Relaxed structures: Cs5AgBr4

The amount of K in Cs5AgBr4 was varied, by putting it in place of one Cs atom (next to 6 Br) in cells of 20 and 10 atoms. In each cell the atoms and the lattice relaxed.

Cs5AgBr4 (I4/mmm), relaxed in HSE06 (VASP):
{"group": "I4/mmm", "cell": {"a": 5.25, "c": 37.179}, "sites": [["Ag", "2b", 0, 0, 0.5], ["Br", "4e", 0, 0, 0.1013], ["Br", "4e", 0, 0, 0.2989], ["Cs", "2a", 0, 0, 0], ["Cs", "4e", 0, 0, 0.2004], ["Cs", "4e", 0, 0, 0.397]]}

Cs5AgBr4 (I4/mmm), relaxed in MS1 (VASP):
{"group": "I4/mmm", "cell": {"a": 5.271, "c": 37.336}, "sites": [["Ag", "2b", 0, 0, 0.5], ["Br", "4e", 0, 0, 0.1011], ["Br", "4e", 0, 0, 0.2991], ["Cs", "2a", 0, 0, 0], ["Cs", "4e", 0, 0, 0.2003], ["Cs", "4e", 0, 0, 0.3975]]}

Cs5AgBr4 (I4/mmm), relaxed in LDA (SIESTA):
{"group": "I4/mmm", "cell": {"a": 4.956, "c": 35.071}, "sites": [["Ag", "2b", 0, 0, 0.5], ["Br", "4e", 0, 0, 0.1], ["Br", "4e", 0, 0, 0.2998], ["Cs", "2a", 0, 0, 0], ["Cs", "4e", 0, 0, 0.1999], ["Cs", "4e", 0, 0, 0.3994]]}

K substituting for Cs (next to 6 Br) in Cs5AgBr4 (I4/mmm), 10% K, relaxed in HSE06 (VASP):
20
Lattice="-5.2171 5.2171 0 -5.2165 -5.2165 0 2.6083 2.6083 18.4209" pbc="T T T"
Ag -2.609 2.609 0.038
Cs 0 0 0.069
Br -5.217 0 3.692
Cs -2.608 -2.608 3.832
Cs -2.609 2.609 3.85
Br 0 0 4.005
Br -2.608 -2.608 7.41
Cs -5.217 0 7.374
K 0 0 7.392
Br -2.609 2.609 7.413
Br 0 0 10.785
Cs -2.608 -2.608 10.998
Br -5.217 0 11.032
Cs -2.609 2.609 10.988
Cs 0 0 14.533
Cs -5.217 0 14.644
Br -2.608 -2.608 14.702
Br -2.609 2.609 14.661
Ag 0 0 18.388
Cs -2.609 2.609 18.402

K substituting for Cs (next to 6 Br) in Cs5AgBr4 (I4/mmm), 10% K, relaxed in PBEsol (VASP):
20
Lattice="-5.082 5.082 0 -5.0815 -5.0815 0 2.5408 2.5408 17.9459" pbc="T T T"
Ag -2.541 2.541 0.037
Cs 0 0 0.089
Br -5.082 0 3.568
Cs -2.541 -2.541 3.676
Cs -2.541 2.541 3.694
Br 0 0 3.85
Br -2.541 -2.541 7.202
Cs -5.082 0 7.175
K 0 0 7.188
Br -2.541 2.541 7.2
Br 0 0 10.522
Cs -2.541 -2.541 10.738
Cs -2.541 2.541 10.716
Br -5.082 0 10.769
Cs 0 0 14.201
Cs -5.082 0 14.324
Br -2.541 2.541 14.308
Br -2.541 -2.541 14.374
Ag 0 0 17.908
Cs -2.541 2.541 17.92

K substituting for Cs (next to 6 Br) in Cs5AgBr4 (I4/mmm), 10% K, relaxed in r2SCAN (VASP):
20
Lattice="-5.1679 5.1679 0 -5.1671 -5.1671 0 2.5835 2.5835 18.2471" pbc="T T T"
Ag -2.584 2.584 0.042
Cs 0 0 0.099
Br -5.168 0 3.629
Cs -2.584 -2.584 3.745
Cs -2.584 2.584 3.769
Br 0 0 3.942
Br -2.584 -2.584 7.327
Cs -5.168 0 7.299
K 0 0 7.309
Br -2.584 2.584 7.328
Br 0 0 10.67
Cs -2.584 -2.584 10.916
Cs -2.584 2.584 10.894
Br -5.168 0 10.953
Cs 0 0 14.415
Br -2.584 2.584 14.544
Br -2.584 -2.584 14.613
Cs -5.168 0 14.561
Ag 0 0 18.199
Cs -2.584 2.584 18.219

K substituting for Cs (next to 6 Br) in Cs5AgBr4 (I4/mmm), 10% K, relaxed in MS1 (VASP):
20
Lattice="-5.2346 5.2346 0 -5.2355 -5.2355 0 2.6178 2.6178 18.4988" pbc="T T T"
Ag -2.617 2.617 0.045
Cs 0 0 0.081
Br -5.235 0 3.696
Cs -2.618 -2.618 3.825
Cs -2.617 2.617 3.847
Br 0 0 4.019
Br -2.618 -2.618 7.434
Cs -5.235 0 7.403
K 0 0 7.418
Br -2.617 2.617 7.436
Br 0 0 10.82
Cs -2.617 2.617 11.036
Cs -2.618 -2.618 11.051
Br -5.235 0 11.093
Cs 0 0 14.605
Cs -5.235 0 14.734
Br -2.617 2.617 14.729
Br -2.618 -2.618 14.783
Ag 0 0 18.456
Cs -2.617 2.617 18.476

K substituting for Cs (next to 6 Br) in Cs5AgBr4 (I4/mmm), 10% K, relaxed in LDA (SIESTA):
20
Lattice="-4.9247 4.9247 0 -4.9244 -4.9244 0 2.4622 2.4622 17.3818" pbc="T T T"
Ag -2.462 2.462 0.039
Cs 0 0 0.095
Cs -2.462 -2.462 3.508
Br -4.925 0 3.451
Cs -2.462 2.462 3.534
Br 0 0 3.703
K 0 0 6.946
Br -2.462 -2.462 6.96
Cs -4.925 0 6.955
Br -2.462 2.462 6.959
Br 0 0 10.183
Cs -2.462 -2.462 10.418
Cs -2.462 2.462 10.391
Br -4.925 0 10.458
Cs 0 0 13.773
Cs -4.925 0 13.924
Br -2.462 2.462 13.877
Br -2.462 -2.462 13.953
Ag 0 0 17.332
Cs -2.462 2.462 17.36

K substituting for Cs (next to 6 Br) in Cs5AgBr4 (I4/mmm), 20% K, relaxed in HSE06 (VASP):
10
Lattice="0 -5.1831 0 -5.1831 0 0 2.5916 -2.5916 -18.2493" pbc="T T T"
Cs -2.592 -2.592 -18.182
Cs 0 -5.183 -14.415
Br -2.592 -2.592 -14.332
Br 0 -5.183 -10.909
K -2.592 -2.592 -10.933
Br -2.592 -2.592 -7.541
Cs 0 -5.183 -7.392
Cs -2.592 -2.592 -3.836
Br 0 -5.183 -3.703
Ag -2.592 -2.592 -0.003

K substituting for Cs (next to 6 Br) in Cs5AgBr4 (I4/mmm), 20% K, relaxed in PBEsol (VASP):
10
Lattice="0 -5.0507 0 -5.0507 0 0 2.5254 -2.5254 -17.7766" pbc="T T T"
Cs -2.525 -2.525 -17.703
Cs 0 -5.051 -14.106
Br -2.525 -2.525 -14.004
K -2.525 -2.525 -10.662
Br 0 -5.051 -10.646
Br -2.525 -2.525 -7.326
Cs 0 -5.051 -7.178
Cs -2.525 -2.525 -3.685
Br 0 -5.051 -3.562
Ag -2.525 -2.525 -0.01

K substituting for Cs (next to 6 Br) in Cs5AgBr4 (I4/mmm), 20% K, relaxed in r2SCAN (VASP):
10
Lattice="0 -5.133 0 -5.133 0 0 2.5665 -2.5665 -18.0607" pbc="T T T"
Cs -2.566 -2.566 -17.978
Cs 0 -5.133 -14.321
Br -2.566 -2.566 -14.205
Br 0 -5.133 -10.811
K -2.566 -2.566 -10.83
Br -2.566 -2.566 -7.465
Cs 0 -5.133 -7.293
Cs -2.566 -2.566 -3.763
Br 0 -5.133 -3.621
Ag -2.566 -2.566 -0.017

K substituting for Cs (next to 6 Br) in Cs5AgBr4 (I4/mmm), 20% K, relaxed in MS1 (VASP):
10
Lattice="0 -5.1998 0 -5.1998 0 0 2.5999 -2.5999 -18.304" pbc="T T T"
Cs -2.6 -2.6 -18.23
Cs 0 -5.2 -14.481
Br -2.6 -2.6 -14.38
K -2.6 -2.6 -10.971
Br 0 -5.2 -10.95
Br -2.6 -2.6 -7.567
Cs 0 -5.2 -7.41
Cs -2.6 -2.6 -3.829
Br 0 -5.2 -3.7
Ag -2.6 -2.6 -0.003

K substituting for Cs (next to 6 Br) in Cs5AgBr4 (I4/mmm), 20% K, relaxed in LDA (SIESTA):
10
Lattice="0 -4.894 0 -4.894 0 0 2.447 -2.447 -17.2198" pbc="T T T"
Cs -2.447 -2.447 -17.136
Cs 0 -4.894 -13.718
Br -2.447 -2.447 -13.575
Br 0 -4.894 -10.327
K -2.447 -2.447 -10.335
Br -2.447 -2.447 -7.098
Cs 0 -4.894 -6.931
Cs -2.447 -2.447 -3.542
Br 0 -4.894 -3.418
Ag -2.447 -2.447 -0.02
